Relaxed structures from a DFT study of Cl on O's site in Ga2O3 (C2/m)

They can include metastable forms and reference structures, such as a clean host or a free molecule. Learned potentials proposed many of the starting structures, and made any amorphous part.

A periodic cell (ClGa32O47, charge +1), relaxed in r2SCAN:
80
Lattice="7.5168 1.5199 -5.6385 -6.1282 7.5993 -0.0024 4.7396 7.5993 5.6432" pbc="T T T"
O 3.427 6.111 -5.277
Ga 5.251 3.066 -4.58
Ga 5.326 6.078 -4.601
Ga 1.861 9.114 -4.539
O 7.158 3.088 -4.288
O 1.033 7.543 -4.281
Ga 8.25 4.545 -3.957
Ga 2.125 6.082 -3.944
O 4.956 1.523 -3.439
O 4.906 4.578 -3.425
O 5.044 7.596 -3.445
Cl 2.858 9.118 -2.444
O 2.577 3.025 -2.217
O 2.557 6.051 -2.16
O 8.702 7.616 -2.187
O 2.564 12.172 -2.177
Ga 5.413 4.562 -1.665
Ga -0.682 6.063 -1.657
Ga 5.436 7.587 -1.651
Ga -0.682 9.113 -1.674
Ga 5.44 10.657 -1.648
O 0.301 4.533 -1.368
O 0.329 7.593 -1.402
O 0.318 10.643 -1.41
O 6.43 12.176 -1.35
O 6.426 6.068 -1.344
O 6.413 9.12 -1.348
Ga 2.25 1.507 -1.096
Ga 2.204 4.505 -1.032
Ga 8.338 6.107 -1.04
Ga 8.325 9.131 -1.034
Ga 2.154 7.453 -0.886
Ga 2.15 10.782 -0.895
O -2.01 6.079 -0.356
O -2.006 9.111 -0.368
O 4.094 4.54 -0.341
O 4.083 7.575 -0.342
O 10.238 9.126 -0.34
O 4.088 10.665 -0.335
O 4.079 13.681 -0.34
O -4.053 7.598 0.25
O 8.151 7.613 0.349
O 2.026 9.127 0.308
O 2.051 2.995 0.36
O 2.027 6.005 0.403
O 8.145 10.639 0.354
O 2.033 12.211 0.407
Ga -2.164 7.6 1.035
Ga 3.928 9.128 1.03
Ga -2.179 10.632 1.042
Ga 3.925 6.046 1.065
Ga 3.941 12.175 1.085
Ga 3.867 15.179 1.063
O -0.249 7.595 1.334
O -0.261 10.644 1.336
O -0.287 4.525 1.389
O 5.812 6.089 1.405
O 5.814 9.123 1.39
O 5.84 12.176 1.398
Ga 6.816 7.607 1.647
Ga 0.672 6.053 1.699
Ga 0.712 9.122 1.675
Ga 6.812 10.644 1.662
Ga 0.68 12.175 1.69
O 3.589 4.543 2.23
O 3.507 7.602 2.164
O -2.472 9.123 2.195
O 3.561 10.627 2.213
O 3.541 13.673 2.23
O 1.176 9.123 3.445
O 1.174 12.155 3.445
O 1.215 15.193 3.391
Ga 3.983 7.602 3.912
Ga 4.035 10.616 3.993
Ga -2.085 12.177 4.01
O 5.034 9.081 4.294
O -1.097 13.721 4.298
Ga 0.811 10.649 4.608
Ga 0.858 13.68 4.555
O 2.686 10.645 5.29

A periodic cell (ClGa32O47, charge +1), relaxed in r2SCAN:
80
Lattice="7.5168 1.5199 -5.6385 -6.1282 7.5993 -0.0024 4.7396 7.5993 5.6432" pbc="T T T"
O 3.448 6.083 -5.326
Ga 5.262 3.12 -4.658
Ga 5.337 6.091 -4.606
O 7.131 3.112 -4.325
O 1.004 7.515 -4.313
Ga 2.138 6.116 -3.994
O 5.26 1.519 -3.406
O 4.902 4.59 -3.449
O 5.053 7.588 -3.424
Ga 1.201 9.117 -3.448
O 2.648 3.077 -2.254
O 2.584 6.113 -2.21
O 8.705 7.58 -2.203
O 2.481 9.116 -2.155
O 2.576 12.116 -2.234
Ga 5.425 4.556 -1.692
Ga -0.682 6.081 -1.691
Ga 5.46 7.581 -1.637
Ga 5.455 10.636 -1.637
Ga -0.768 9.115 -1.526
O 0.325 4.57 -1.402
O 6.443 6.052 -1.365
O 0.311 7.619 -1.427
O 6.45 9.11 -1.377
O 0.303 10.616 -1.439
O 6.442 12.165 -1.373
Ga 2.191 1.616 -1.142
Ga 2.238 4.591 -1.061
Ga 8.343 6.042 -1.092
Ga 8.348 9.106 -1.062
Ga 2.234 7.592 -0.991
Ga 2.234 10.644 -1.004
O 4.116 4.552 -0.359
O -2.027 6.115 -0.374
O 10.217 9.115 -0.354
O 4.078 13.646 -0.388
O 4.12 7.608 -0.342
O -2.099 9.089 -0.314
O 4.118 10.629 -0.346
O 2.047 3.058 0.316
O 2.065 6.079 0.345
O 2.048 12.151 0.321
O 8.164 7.612 0.362
O 2.062 9.125 0.379
O 8.165 10.623 0.355
Cl -4.313 7.591 0.572
Ga 3.936 12.157 1.042
Ga 3.878 15.118 0.981
Ga 3.941 6.084 1.054
Ga -2.059 7.589 1.132
Ga 3.936 9.119 1.07
Ga -2.213 10.648 1.063
O -0.193 7.598 1.328
O -0.283 10.626 1.311
O -0.269 4.548 1.351
O 5.844 6.082 1.375
O 5.841 9.134 1.382
O 5.844 12.195 1.373
Ga 0.721 3.01 1.634
Ga 6.81 10.671 1.638
Ga 0.704 12.151 1.602
Ga 0.745 6.047 1.662
Ga 6.82 7.606 1.659
Ga 0.745 9.14 1.686
O 3.558 4.56 2.198
O 3.575 7.596 2.216
O -2.468 9.123 2.221
O 3.568 10.652 2.193
O 3.495 13.659 2.202
O 1.191 9.119 3.45
O 1.205 12.115 3.367
O 1.201 15.228 3.435
Ga 4.056 7.6 3.994
Ga 4.032 10.667 3.962
Ga -2.083 12.155 3.966
O 5.04 9.15 4.209
O -1.063 13.666 4.204
Ga 0.861 13.602 4.473
Ga 0.818 10.642 4.576
O 2.695 10.678 5.256

A periodic cell (ClGa32O47, charge +1), relaxed in r2SCAN:
80
Lattice="7.5168 1.5199 -5.6385 -6.1282 7.5993 -0.0024 4.7396 7.5993 5.6432" pbc="T T T"
O 3.421 6.033 -5.324
Ga 5.328 6.032 -4.66
Ga 5.363 3.045 -4.588
O 7.263 3.041 -4.216
O 1.136 7.594 -4.213
Ga 8.273 4.557 -3.966
Ga 2.148 6.079 -3.961
Ga 2.141 9.119 -3.95
O 4.965 1.514 -3.46
O 4.863 7.545 -3.538
O 4.941 4.545 -3.447
O 2.621 3.062 -2.218
O 2.714 6.13 -2.184
O 8.726 7.583 -2.204
O 2.617 9.122 -2.16
O 2.669 12.13 -2.181
Ga 5.038 7.268 -1.772
Ga 5.038 10.929 -1.774
Ga 5.425 4.476 -1.679
Ga -0.696 6.07 -1.676
Ga -0.719 9.081 -1.694
O 0.334 4.581 -1.393
O 6.377 6.033 -1.425
O 0.297 7.585 -1.381
Cl 6.301 9.101 -1.4
O 0.294 10.586 -1.38
O 6.35 12.169 -1.405
Ga 2.238 1.532 -1.068
Ga 2.231 4.57 -1.049
Ga 8.316 6.086 -1.028
Ga 2.156 7.614 -0.981
Ga 8.595 9.106 -1.031
Ga 2.151 10.63 -0.985
O 4.109 4.573 -0.353
O -2.022 6.059 -0.374
O -2.023 9.111 -0.372
O 4.028 7.582 -0.281
O 10.355 9.119 -0.326
O 4.02 10.675 -0.282
O 4.105 13.693 -0.336
O 2.049 3.068 0.326
O -4.089 7.592 0.325
O 8.201 7.618 0.338
O 8.2 10.612 0.338
O 1.998 12.189 0.347
O 2.014 6.074 0.363
O 2.008 9.121 0.39
Ga -2.219 7.587 1.006
Ga -2.197 10.669 0.991
Ga 3.904 6.089 1.091
Ga 3.913 9.133 1.098
Ga 3.923 12.18 1.079
Ga 3.978 15.185 1.062
O -0.293 4.533 1.398
O 5.827 6.104 1.375
O -0.328 7.587 1.381
O 5.827 9.132 1.417
O -0.311 10.638 1.375
O 5.854 12.176 1.406
Ga 6.854 7.614 1.645
Ga 0.679 6.067 1.669
Ga 0.662 9.112 1.684
Ga 6.856 10.646 1.653
Ga 0.676 12.171 1.669
O -2.667 9.146 2.103
O 3.56 4.563 2.212
O 3.554 7.614 2.244
O 3.558 10.662 2.225
O 3.547 13.689 2.209
O 1.195 9.107 3.44
O 1.158 12.13 3.434
O 1.2 15.2 3.419
Ga 4.149 7.634 3.975
Ga 4.064 10.661 3.985
Ga -2.085 12.228 3.986
O 5.085 9.164 4.278
O -1.048 13.695 4.271
Ga 0.777 10.613 4.592
Ga 0.846 13.67 4.575
O 2.726 10.619 5.279

A periodic cell (ClGa64O95, charge +1), relaxed in r2SCAN:
160
Lattice="0 -12.1589 0 10.8679 0 5.6456 -2.7772 -6.0795 11.2817" pbc="T T T"
Ga 0.483 -12.16 1.118
O -0.288 -7.608 1.379
O -0.288 -4.553 1.378
Ga 0.727 -9.114 1.677
Ga 0.698 -6.08 1.651
Ga 0.726 -3.045 1.675
O 3.632 -10.633 2.188
O 3.561 -7.604 2.202
O 3.56 -4.556 2.201
O 3.632 -1.527 2.187
Cl 1.459 -12.159 3.197
O 1.194 -6.081 3.42
O 1.167 -9.111 3.462
O 1.166 -3.05 3.46
Ga 4.054 -10.626 3.979
Ga 4.044 -7.595 3.974
Ga 4.043 -4.567 3.974
Ga 4.054 -1.536 3.979
O 5.023 -12.16 4.281
O 5.044 -9.111 4.27
O 5.045 -6.08 4.258
O 5.044 -3.05 4.269
Ga 6.938 -12.159 4.587
Ga 6.952 -9.109 4.58
Ga 0.829 -7.569 4.59
Ga 6.957 -6.08 4.586
Ga 0.828 -4.592 4.59
Ga 6.952 -3.05 4.58
Ga 0.762 -13.82 4.747
Ga 0.759 -10.499 4.748
O 2.693 -13.699 5.293
O 8.852 -12.159 5.283
O 2.694 -10.623 5.295
O 8.826 -9.116 5.281
O 2.711 -7.601 5.288
O 8.847 -6.08 5.286
O 2.711 -4.56 5.289
O 8.826 -3.044 5.282
O 0.631 -12.158 5.957
O 6.763 -10.643 5.986
O 0.641 -9.07 6.043
O 6.787 -7.596 5.983
O 0.66 -6.079 5.977
O 6.787 -4.562 5.983
O 0.639 -3.09 6.044
O 6.763 -1.516 5.985
Ga 2.545 -12.159 6.69
Ga 8.608 -10.618 6.683
Ga 2.563 -9.103 6.71
Ga 8.671 -7.597 6.677
Ga 2.555 -6.081 6.689
Ga 8.671 -4.565 6.677
Ga 2.562 -3.057 6.711
Ga 8.606 -1.544 6.683
O -1.671 -13.677 6.993
O 4.439 -12.156 7.015
O -1.671 -10.639 6.993
O 10.517 -10.587 6.993
O 4.459 -9.113 7.019
O -1.697 -7.591 7.017
O 4.461 -6.078 7.013
O -1.697 -4.567 7.017
O 4.458 -3.042 7.018
O 10.514 -1.573 6.995
Ga -0.721 -15.209 7.329
Ga 5.438 -13.674 7.306
Ga -0.69 -12.157 7.316
Ga 5.439 -10.638 7.307
Ga -0.719 -9.108 7.327
Ga 5.466 -7.594 7.3
Ga -0.685 -6.079 7.267
Ga 5.465 -4.56 7.299
O 2.165 -13.678 7.839
O 8.311 -12.161 7.837
O 2.164 -10.641 7.84
O 8.286 -9.11 7.846
O 2.189 -7.594 7.849
O 8.315 -6.081 7.837
O 2.189 -4.568 7.85
O 8.286 -3.053 7.846
O -0.178 -6.08 9.024
O -0.208 -15.191 9.08
O 5.933 -13.673 9.071
O -0.209 -12.16 9.079
O 5.934 -10.646 9.072
O -0.209 -9.129 9.079
O 5.935 -7.604 9.073
O 5.933 -4.556 9.072
Ga 2.649 -13.679 9.616
Ga 8.774 -12.164 9.613
Ga 2.649 -10.647 9.617
Ga 8.775 -9.113 9.612
Ga 2.681 -7.602 9.617
Ga 8.782 -6.084 9.609
Ga 2.681 -4.564 9.617
Ga 8.776 -3.054 9.611
O 3.659 -15.191 9.892
O 9.793 -13.683 9.888
O 3.653 -12.162 9.897
O 9.792 -10.643 9.887
O 3.659 -9.133 9.892
O 9.784 -7.602 9.912
O 3.673 -6.083 9.902
O 9.784 -4.566 9.912
Ga -0.528 -16.722 10.186
Ga 5.566 -15.193 10.226
Ga -0.571 -13.677 10.247
Ga 5.566 -12.16 10.234
Ga -0.571 -10.644 10.247
Ga 5.567 -9.126 10.227
Ga -0.528 -7.6 10.185
Ga 5.574 -6.08 10.225
O 1.338 -16.722 10.914
O 7.457 -15.191 10.925
O 1.314 -13.681 10.926
O 7.461 -12.16 10.926
O 1.315 -10.639 10.926
O 7.456 -9.127 10.927
O 1.338 -7.598 10.914
O 7.454 -6.08 10.918
O -0.705 -6.081 11.527
O -0.733 -15.222 11.639
O 5.401 -13.674 11.63
O -0.741 -12.16 11.632
O 5.402 -10.645 11.631
O -0.733 -9.096 11.638
O 5.398 -7.611 11.62
O 5.398 -4.548 11.62
Ga 1.169 -15.194 12.316
Ga 7.278 -13.678 12.327
Ga 1.149 -12.16 12.331
Ga 7.278 -10.639 12.328
Ga 1.169 -9.124 12.316
Ga 7.272 -7.607 12.305
Ga 1.197 -6.079 12.315
Ga 7.271 -4.55 12.305
O 3.076 -15.192 12.644
O 3.057 -12.158 12.648
O 3.076 -9.124 12.644
O 3.093 -6.079 12.645
Ga 4.073 -16.71 12.939
Ga 4.064 -13.671 12.937
Ga 4.065 -10.645 12.937
Ga 4.073 -7.605 12.938
O 6.881 -6.079 13.444
O 6.936 -15.203 13.491
O 6.934 -12.159 13.485
O 6.937 -9.114 13.492
O 4.535 -16.721 14.718
O 4.542 -13.674 14.707
O 4.542 -10.644 14.708
O 4.536 -7.596 14.717
Ga 7.351 -6.08 15.19
Ga 7.398 -15.211 15.271
Ga 7.401 -12.16 15.26
Ga 7.398 -9.108 15.272
O 8.395 -13.687 15.548
O 8.395 -10.633 15.548
O 8.391 -16.75 15.568
O 8.39 -7.568 15.572

A periodic cell (ClGa32O47, charge +1), relaxed in HSE06:
80
Lattice="7.5168 1.5199 -5.6385 -6.1282 7.5993 -0.0024 4.7396 7.5993 5.6432" pbc="T T T"
O 3.428 6.11 -5.267
Ga 5.259 3.063 -4.585
Ga 5.33 6.076 -4.603
Ga 1.873 9.114 -4.525
O 7.169 3.081 -4.295
O 1.043 7.548 -4.29
Ga 8.242 4.543 -3.952
Ga 2.118 6.082 -3.944
O 4.978 1.521 -3.439
O 4.932 4.573 -3.427
O 5.052 7.594 -3.45
Cl 2.852 9.119 -2.442
O 2.562 3.025 -2.214
O 2.539 6.048 -2.161
O 8.681 7.621 -2.185
O 2.54 12.176 -2.169
Ga 5.42 4.563 -1.663
Ga -0.678 6.062 -1.661
Ga 5.434 7.592 -1.654
Ga -0.672 9.113 -1.674
Ga 5.438 10.658 -1.653
O 0.294 4.532 -1.365
O 0.326 7.59 -1.397
O 6.403 9.124 -1.352
O 0.312 10.644 -1.401
O 6.42 12.174 -1.35
O 6.416 6.074 -1.347
Ga 2.245 1.507 -1.101
Ga 2.199 4.503 -1.033
Ga 8.33 6.116 -1.041
Ga 8.316 9.137 -1.035
Ga 2.152 7.446 -0.881
Ga 2.143 10.783 -0.885
O -2.013 6.079 -0.369
O -2.006 9.109 -0.377
O 10.231 9.125 -0.352
O 4.094 4.54 -0.347
O 4.08 7.574 -0.348
O 4.085 10.664 -0.341
O 4.075 13.677 -0.348
O -4.056 7.598 0.246
O 2.028 9.123 0.319
O 2.049 3 0.371
O 2.029 6.011 0.413
O 8.152 7.616 0.357
O 8.146 10.64 0.366
O 2.032 12.207 0.413
Ga -2.157 7.597 1.032
Ga 3.933 9.128 1.033
Ga -2.175 10.633 1.043
Ga 3.937 6.049 1.066
Ga 3.952 12.171 1.084
Ga 3.873 15.181 1.057
O -0.246 7.595 1.339
O -0.257 10.642 1.344
O -0.28 4.528 1.389
O 5.825 6.087 1.399
O 5.821 9.123 1.385
O 5.849 12.174 1.4
Ga 6.813 7.607 1.646
Ga 0.668 6.056 1.702
Ga 0.708 9.12 1.676
Ga 6.808 10.641 1.665
Ga 0.675 12.172 1.694
O 3.604 4.547 2.228
O 3.529 7.601 2.167
O -2.462 9.121 2.188
O 3.577 10.629 2.214
O 3.565 13.672 2.223
O 1.157 9.127 3.445
O 1.158 12.154 3.448
O 1.2 15.192 3.391
Ga 3.989 7.604 3.917
Ga 4.036 10.615 3.995
Ga -2.084 12.177 4.01
O 5.029 9.085 4.289
O -1.105 13.718 4.293
Ga 0.851 13.679 4.55
Ga 0.804 10.649 4.609
O 2.682 10.647 5.283

A periodic cell (ClGa32O47, net moment 1 μB), relaxed in HSE06:
80
Lattice="7.5168 1.5199 -5.6385 -6.1282 7.5993 -0.0024 4.7396 7.5993 5.6432" pbc="T T T"
O 3.427 6.11 -5.269
Ga 5.255 3.062 -4.582
Ga 5.326 6.075 -4.6
Ga 1.87 9.115 -4.546
O 7.165 3.082 -4.296
O 1.04 7.549 -4.29
Ga 8.243 4.544 -3.954
Ga 2.118 6.083 -3.945
O 5.049 7.594 -3.45
O 4.973 1.522 -3.436
O 4.932 4.572 -3.425
Cl 2.849 9.119 -2.453
O 2.564 3.023 -2.216
O 2.538 6.047 -2.159
O 8.68 7.62 -2.187
O 2.541 12.177 -2.17
Ga 5.419 4.562 -1.662
Ga -0.678 6.062 -1.658
Ga 5.431 7.592 -1.655
Ga -0.672 9.114 -1.672
Ga 5.434 10.657 -1.652
O 0.297 4.532 -1.365
O 0.327 7.59 -1.393
O 6.404 9.123 -1.353
O 0.316 10.645 -1.398
O 6.419 6.075 -1.349
O 6.421 12.174 -1.349
Ga 2.252 1.505 -1.103
Ga 2.202 4.499 -1.034
Ga 8.333 6.116 -1.043
Ga 8.317 9.136 -1.037
Ga 2.155 7.447 -0.882
Ga 2.148 10.786 -0.885
O -2.011 6.077 -0.364
O -2.004 9.111 -0.373
O 4.094 4.543 -0.345
O 4.082 7.572 -0.343
O 10.231 9.126 -0.349
O 4.086 10.667 -0.335
O 4.074 13.678 -0.343
O -4.051 7.598 0.241
O 2.026 9.124 0.316
O 2.05 2.999 0.368
O 2.029 6.014 0.406
O 8.152 7.614 0.354
O 8.146 10.639 0.362
O 2.031 12.205 0.409
Ga -2.16 7.598 1.035
Ga 3.93 9.127 1.034
Ga -2.18 10.634 1.045
Ga 3.937 6.047 1.068
Ga 3.95 12.172 1.088
Ga 3.87 15.183 1.061
O -0.249 7.595 1.345
O -0.263 10.643 1.349
O -0.283 4.529 1.388
O 5.824 6.086 1.399
O 5.82 9.122 1.384
O 5.846 12.174 1.401
Ga 6.815 7.607 1.644
Ga 0.671 6.055 1.698
Ga 0.709 9.121 1.675
Ga 6.81 10.642 1.663
Ga 0.677 12.171 1.693
O 3.603 4.546 2.23
O 3.531 7.6 2.166
O -2.466 9.123 2.189
O 3.576 10.629 2.214
O 3.563 13.674 2.226
O 1.155 9.127 3.446
O 1.16 12.155 3.447
O 1.203 15.191 3.388
Ga 3.988 7.602 3.917
Ga 4.035 10.614 3.996
Ga -2.086 12.178 4.012
O 5.033 9.083 4.288
O -1.1 13.718 4.294
Ga 0.857 13.679 4.549
Ga 0.807 10.65 4.609
O 2.683 10.646 5.286

A periodic cell (ClGa32O47, charge +1), relaxed in DD-RSH-CAM:
80
Lattice="7.5168 1.5199 -5.6385 -6.1282 7.5993 -0.0024 4.7396 7.5993 5.6432" pbc="T T T"
O 3.432 6.106 -5.253
Ga 5.267 3.059 -4.593
Ga 5.329 6.074 -4.606
Ga 1.894 9.116 -4.51
O 7.179 3.079 -4.322
O 1.054 7.553 -4.317
Ga 8.229 4.546 -3.955
Ga 2.106 6.083 -3.945
O 5.078 7.597 -3.457
O 5.022 1.519 -3.441
O 4.982 4.566 -3.428
Cl 2.849 9.121 -2.435
O 2.52 3.018 -2.211
O 2.495 6.042 -2.154
O 8.633 7.621 -2.183
O 2.493 12.181 -2.166
Ga 5.429 4.561 -1.658
Ga -0.671 6.063 -1.656
Ga 5.432 7.594 -1.657
Ga -0.663 9.113 -1.67
Ga 5.436 10.655 -1.654
O 0.288 4.533 -1.352
O 0.325 7.591 -1.378
O 0.312 10.642 -1.379
O 6.408 6.079 -1.342
O 6.393 9.123 -1.346
O 6.409 12.171 -1.339
Ga 2.242 1.5 -1.1
Ga 2.194 4.495 -1.029
Ga 8.323 6.121 -1.037
Ga 8.308 9.137 -1.032
Ga 2.151 7.436 -0.864
Ga 2.142 10.797 -0.865
O 4.087 4.54 -0.358
O -2.02 6.08 -0.379
O 4.074 7.568 -0.352
O -2.012 9.109 -0.389
O 10.22 9.126 -0.368
O 4.066 13.679 -0.359
O 4.079 10.671 -0.342
O -4.055 7.598 0.24
O 2.033 9.125 0.336
O 2.053 3.004 0.381
O 2.036 6.02 0.422
O 8.162 7.614 0.365
O 8.156 10.637 0.376
O 2.035 12.201 0.427
Ga -2.151 7.598 1.023
Ga 3.937 9.128 1.033
Ga -2.177 10.634 1.038
Ga 3.883 15.184 1.048
Ga 3.948 6.048 1.064
Ga 3.96 12.173 1.081
O -0.244 7.595 1.335
O -0.259 10.643 1.343
O -0.279 4.532 1.376
O 5.835 6.085 1.38
O 5.829 9.123 1.365
O 5.854 12.173 1.391
Ga 6.809 7.607 1.638
Ga 0.662 6.056 1.698
Ga 0.697 9.122 1.674
Ga 6.804 10.641 1.661
Ga 0.667 12.17 1.696
O 3.643 4.548 2.225
O 3.576 7.6 2.167
O -2.437 9.121 2.182
O 3.617 10.632 2.213
O 3.613 13.677 2.22
O 1.111 9.128 3.45
O 1.162 15.19 3.386
O 1.114 12.157 3.455
Ga 3.997 7.601 3.922
Ga 4.041 10.616 4
Ga -2.08 12.176 4.012
O 5.024 9.084 4.288
O -1.109 13.715 4.293
Ga 0.797 10.649 4.615
Ga 0.846 13.682 4.554
O 2.674 10.646 5.273

A periodic cell (ClGa32O47, net moment 1 μB), relaxed in DD-RSH-CAM:
80
Lattice="7.5168 1.5199 -5.6385 -6.1282 7.5993 -0.0024 4.7396 7.5993 5.6432" pbc="T T T"
O 3.434 6.106 -5.255
Ga 5.265 3.059 -4.592
Ga 5.33 6.074 -4.606
Ga 1.883 9.116 -4.527
O 7.176 3.083 -4.316
O 1.052 7.549 -4.31
Ga 8.233 4.547 -3.953
Ga 2.11 6.082 -3.944
O 5.077 7.597 -3.458
O 5.016 1.52 -3.442
O 4.981 4.567 -3.429
Cl 2.828 9.12 -2.441
O 2.523 3.019 -2.211
O 2.497 6.044 -2.154
O 8.637 7.621 -2.181
O 2.498 12.18 -2.165
Ga 5.428 4.562 -1.658
Ga -0.67 6.062 -1.656
Ga 5.432 7.591 -1.657
Ga -0.666 9.114 -1.672
Ga 5.438 10.659 -1.653
O 0.289 4.531 -1.354
O 0.323 7.592 -1.38
O 0.311 10.642 -1.382
O 6.411 6.077 -1.343
O 6.392 9.124 -1.349
O 6.413 12.174 -1.34
Ga 2.245 1.499 -1.101
Ga 2.195 4.496 -1.029
Ga 8.325 6.12 -1.037
Ga 8.309 9.139 -1.033
Ga 2.148 7.434 -0.862
Ga 2.14 10.798 -0.865
O 4.088 4.541 -0.356
O -2.018 6.079 -0.378
O 4.073 7.571 -0.355
O -2.012 9.11 -0.387
O 10.218 9.126 -0.364
O 4.069 13.679 -0.357
O 4.078 10.668 -0.345
O -4.048 7.599 0.243
O 2.034 9.125 0.33
O 2.054 3.005 0.379
O 2.033 6.017 0.424
O 8.16 7.613 0.363
O 8.154 10.637 0.375
O 2.033 12.203 0.429
Ga -2.148 7.598 1.024
Ga 3.935 9.128 1.034
Ga -2.177 10.634 1.039
Ga 3.881 15.184 1.05
Ga 3.947 6.049 1.062
Ga 3.96 12.172 1.081
O -0.244 7.596 1.339
O -0.262 10.641 1.345
O -0.28 4.532 1.378
O 5.833 6.083 1.381
O 5.827 9.122 1.366
O 5.853 12.173 1.393
Ga 6.809 7.606 1.638
Ga 0.664 6.056 1.7
Ga 0.703 9.122 1.674
Ga 6.806 10.64 1.661
Ga 0.668 12.169 1.698
O 3.641 4.549 2.223
O 3.575 7.599 2.165
O -2.436 9.121 2.183
O 3.616 10.632 2.212
O 3.611 13.675 2.22
O 1.166 15.19 3.385
O 1.113 9.129 3.45
O 1.119 12.156 3.456
Ga 3.994 7.602 3.923
Ga 4.041 10.613 3.999
Ga -2.08 12.178 4.012
O 5.027 9.083 4.29
O -1.105 13.717 4.294
Ga 0.799 10.649 4.616
Ga 0.85 13.683 4.553
O 2.677 10.645 5.275
